Computed properties of KAlNCl (R3m)

KAlNCl was derived from AgAlNCl (R3m; itself made from ZnO by substitution) by replacing Ag by K.

Method
Structure relaxed by PBE+D3(BJ) in the program VASP.

Computing times, on virtual CPUs of a shared server
Method | k-points | One run
PBE+D3(BJ) (VASP) | 12×12×12 | 3.7 min on 1 CPU
One run is the wall time to compute the 4-atom cell from scratch, at fixed geometry with those k-points, plus any analysis of its bands, orbitals and charges, which differs between methods.

A machine-learned potential finds that this structure, once disturbed, distorts and gains at least 831 meV per atom.

Structure
data_KAlNCl
_symmetry_space_group_name_H-M 'R3m'
_symmetry_Int_Tables_number 160
_cell_length_a 3.956
_cell_length_b 3.956
_cell_length_c 22.695
_cell_angle_alpha 90
_cell_angle_beta 90
_cell_angle_gamma 120
loop_
_atom_site_label
_atom_site_fract_x
_atom_site_fract_y
_atom_site_fract_z
N1 0 0 0.6017
Al1 0 0 0.5272
Cl1 0 0 0.1335
K1 0 0 0.9877

K has 3 N at 2.58 Å; Al has 3 Cl at 2.66 and 1 N at 1.69 Å.

Properties
Property | PBE+D3(BJ)
Formation energy (eV/atom) | −0.130
Volume per atom (Å³) | 25.63

It has no band gap in PBE+D3(BJ). Local-orbital vdW-DF-cx in the program SIESTA disagrees on the formation energy, giving −0.306 eV/atom.

Stability
At 0 K, local-orbital vdW-DF-cx in the program SIESTA finds it unstable, with imaginary vibration at the zone centre (down to 119i cm⁻¹).